Relaxed structures: NbRu2Al

A uniaxial stress strained NbRu2Al along [100]. Positive strain is tensile. The atoms and the rest of the lattice relaxed, so that the only stress is the imposed one.

NbRu2Al (P4/mmm), -1.2% uniaxial strain along [100], relaxed in PBE (VASP):
{"group": "Pmmm", "cell": {"a": 3.077, "b": 3.126, "c": 6.116}, "sites": [["Al", "1c", 0, 0, 0.5], ["Nb", "1a", 0, 0, 0], ["Ru", "2t", 0.5, 0.5, 0.2558]]}

NbRu2Al (P4/mmm), +1.2% uniaxial strain along [100], relaxed in PBE (VASP):
{"group": "Pmmm", "cell": {"a": 3.103, "b": 3.152, "c": 6.082}, "sites": [["Al", "1c", 0, 0, 0.5], ["Nb", "1a", 0, 0, 0], ["Ru", "2t", 0.5, 0.5, 0.2555]]}

NbRu2Al (P4/mmm), +2.4% uniaxial strain along [100], relaxed in PBE (VASP):
{"group": "Pmmm", "cell": {"a": 3.091, "b": 3.189, "c": 6.065}, "sites": [["Al", "1c", 0, 0, 0.5], ["Nb", "1a", 0, 0, 0], ["Ru", "2t", 0.5, 0.5, 0.2555]]}

NbRu2Al (P4/mmm), +2.4% uniaxial strain along [100], other dimensions held, relaxed in PBE (VASP):
{"group": "Pmmm", "cell": {"a": 3.114, "b": 3.189, "c": 6.099}, "sites": [["Al", "1c", 0, 0, 0.5], ["Nb", "1a", 0, 0, 0], ["Ru", "2t", 0.5, 0.5, 0.2548]]}
